Relaxed structures: MnCo3Pt7Ni5

The amount of Al in MnCo3Pt7Ni5 was varied, by putting it in place of one Pt atom (site 4 of 7) in cells of 32 and 16 atoms. In each cell the atoms and the lattice relaxed.

MnCo3Pt7Ni5 (Imm2), spin-polarized, relaxed in r2SCAN:
{"group": "Imm2", "cell": {"a": 3.814, "b": 3.837, "c": 28.745}, "sites": [["Co", "2b", 0, 0.5, 0.0627], ["Co", "2b", 0, 0.5, 0.688], ["Co", "2b", 0, 0.5, 0.8122], ["Mn", "2a", 0, 0, 0.7501], ["Ni", "2b", 0, 0.5, 0.1881], ["Ni", "2b", 0, 0.5, 0.3124], ["Ni", "2b", 0, 0.5, 0.4373], ["Ni", "2b", 0, 0.5, 0.5628], ["Ni", "2b", 0, 0.5, 0.9365], ["Pt", "2a", 0, 0, 0.1263], ["Pt", "2a", 0, 0, 0.2501], ["Pt", "2a", 0, 0, 0.3739], ["Pt", "2a", 0, 0, 0.5], ["Pt", "2a", 0, 0, 0.6255], ["Pt", "2a", 0, 0, 0.8747], ["Pt", "2a", 0, 0, 0.9995]]}

Al substituting for Pt (site 4 of 7) in MnCo3Pt7Ni5 (Imm2), 7.14% Al, spin-polarized, relaxed in PBEsol:
32
Lattice="-3.7612 3.7767 0 -3.7612 -3.7766 0 -1.8806 -1.8883 14.2324" pbc="T T T"
Pt -3.761 -3.777 0.005
Pt -1.881 1.888 0.002
Ni -3.757 -1.888 1.805
Ni -5.641 0.006 1.818
Ni -1.881 -0.006 1.818
Ni -3.766 1.888 1.805
Pt -3.761 -3.777 3.616
Pt -5.642 -1.888 3.622
Pt -1.881 -1.888 3.629
Pt -3.761 0 3.616
Ni -3.805 -1.889 5.426
Co -5.643 -0.02 5.408
Co -1.88 0.02 5.408
Ni -3.717 1.889 5.426
Mn -3.761 -3.777 7.114
Al -5.642 -1.888 7.121
Pt -1.881 -1.888 7.109
Mn -3.761 0 7.114
Co -5.641 -3.766 8.825
Ni -7.486 -1.888 8.792
Ni -3.797 -1.889 8.792
Co -5.642 -0.011 8.825
Pt -3.761 -3.777 10.622
Pt -5.642 -1.888 10.604
Pt -1.881 -1.888 10.611
Pt -3.761 0 10.621
Ni -5.643 -3.779 12.429
Co -7.526 -1.889 12.426
Co -3.757 -1.887 12.426
Ni -5.641 0.002 12.429
Pt -3.761 -3.777 14.224
Pt -5.642 -1.888 14.231

Al substituting for Pt (site 4 of 7) in MnCo3Pt7Ni5 (Imm2), 14.3% Al, spin-polarized, relaxed in PBEsol:
16
Lattice="3.7764 0 0 0 3.7964 0 -1.8882 1.8982 13.9342" pbc="T T T"
Pt 0 0 0
Pt 1.888 1.898 0.002
Ni 0 1.898 1.793
Ni 1.888 3.796 1.808
Pt 1.888 1.898 3.587
Pt 0 3.796 3.594
Ni 0 1.898 5.381
Co 1.888 3.796 5.396
Al 1.888 1.898 6.965
Mn 0 3.796 6.964
Ni 0 1.898 8.538
Co 1.888 3.796 8.538
Pt 1.888 1.898 10.346
Pt 0 3.796 10.345
Co 0 1.898 12.14
Ni 1.888 3.796 12.143
